Relaxed structures: In2NTe

In In2NTe, every Te atom was replaced by S or Se. Each began in the structure of In2NTe, and the atoms and the lattice relaxed within its symmetry.

In2NTe (R-3m), unstable to distortion according to a learned potential, relaxed in PBE (GPAW):
{"group": "R-3m", "cell": {"a": 3.792, "c": 20.111}, "sites": [["In", "6c", 0, 0, 0.2727], ["N", "3a", 0, 0, 0], ["Te", "3b", 0, 0, 0.5]]}

In2NSe (R-3m), held on the lattice of In2NTe, relaxed in PBE (GPAW):
{"group": "R-3m", "cell": {"a": 3.792, "c": 20.113}, "sites": [["In", "6c", 0, 0, 0.2672], ["N", "3a", 0, 0, 0], ["Se", "3b", 0, 0, 0.5]]}
